Computed properties of Hf2CoNi3Si4 (C222)

The starting structure is that of HfNi2Si2 (I4/mmm), with 1/4 of the Ni replaced by Co in one ordered arrangement.

PBE: plane-wave DFT (VASP), gave the structure
SevenNet-0: machine-learned potential, relaxed for itself
rSCAN: meta-GGA DFT (Quantum ESPRESSO), at the PBE geometry

Computing times, on virtual CPUs of a shared server
Method | k-points | One run
PBE (VASP) | 6×6×6 | not given
rSCAN (Quantum ESPRESSO) | 6×6×6 | 19 min on 16 CPUs
SevenNet-0 | n/a | under 1 s on 1 CPU
One run is the wall time to compute the 10-atom cell from scratch, at fixed geometry with those k-points, plus any analysis of its bands, orbitals and charges, which differs between methods.

The density of states is a broadened average over interpolated bands, and can be 20% or more from the value at the Fermi level itself. The spins were started parallel, and another order may lie lower. The k-mesh alone can make changes of about 3% in the density of states, so its trend here is hardly resolved.

The crystal is orthorhombic (C222). Its primitive cell in POSCAR format:
Hf2CoNi3Si4
1.0
2.6467 -4.8477 0
2.6467 4.8477 0
0 0 5.2943
Si Co Ni Hf
4 1 3 2
Direct
0.3795 0.1176 0.7491
0.6205 0.8824 0.7491
0.8824 0.6205 0.2509
0.1176 0.3795 0.2509
0 0 0.5
0.5 0.5 0.5
0 0 0
0.5 0.5 0
0 0.5 0.7482
0.5 0 0.2518

At 0 K, SevenNet-0 finds no imaginary vibration in a supercell of 80 atoms.

Property | Method and value
Formation energy (eV/atom) | PBE gives −0.751, SevenNet-0 gives −0.783
Spin moment per atom (μB) | PBE gives 0.10, rSCAN gives 0.14
Volume per atom (Å³) | PBE gives 13.59, SevenNet-0 gives 13.56
Bulk modulus (GPa) | SevenNet-0 gives 173
Density of states at E_F (states/eV per atom) | PBE gives 0.54, rSCAN gives 0.41

It has no band gap in PBE.